LaIn2BiTe3S (Pm)

This crystal was built from LaIn2BiTe4 (P2/m) by replacing 25% of the Te by S in an ordered pattern.

Method
r2SCAN: meta-GGA DFT (our DFT code), gave the structure
HSE06: hybrid DFT (PySCF), at the r2SCAN geometry
PBEsol: plane-wave DFT (our DFT code), relaxed for itself

Computing times, on virtual CPUs of a shared AMD EPYC server
Method | k-points | One run
r2SCAN (our DFT code) | 4×6×4 | 1.8 min on 1 CPU
PBEsol (our DFT code) | 4×6×4 | 58 s on 1 CPU
r2SCAN+SOC (our DFT code) | 4×6×4 | 2 min on 2 CPUs
LMBJ (VASP) | 4×6×4 | not given
B3PW91 (VASP) | 2×3×2 | not given
HSE06 (PySCF) | 2×3×2 | not given
One run is the wall time to compute the 8-atom cell from scratch, at fixed geometry with those k-points, plus any analysis of its bands, orbitals and charges, which differs between methods.

Spin-orbit coupling is left out of the properties listed below, though the crystal holds Bi and Te. The formation energy's elemental references include the S8 molecule.

Structure
The crystal is monoclinic (Pm). Its primitive cell in extended XYZ format, in Å:
8
Lattice="7.6755 0 0.0487 0 4.4586 0 -2.4818 0 8.1195" pbc="T T T"
In -0.818 2.229 4.678
In 2.415 0 4.068
S -0.013 0 6.441
Te 5.032 0 1.766
Te 1.231 2.229 1.736
Te 3.943 2.229 5.981
La 5.249 0 7.886
Bi 3.737 2.229 0.115

Properties
Property | Method and value
Band gap (eV) | r2SCAN gives 0.50, HSE06 gives 0.65, PBEsol gives 0.00
Formation energy (eV/atom) | r2SCAN gives −0.795, PBEsol gives −0.641
Volume per atom (Å³) | r2SCAN gives 34.80, PBEsol gives 32.34
Bulk modulus (GPa) | PBEsol gives 26
Harmonic-mean electron mass (m_e) | r2SCAN gives 0.302
Harmonic-mean hole mass (m_e) | r2SCAN gives 0.26

In r2SCAN the gap is indirect; the valence edge is mainly Te p and In s; the conduction edge is mainly Bi p and In p. The hybrid B3PW91 in the program VASP disagrees on the band gap, giving 1.11 eV.

Stability
At 0 K, r2SCAN finds no imaginary vibration at the zone centre.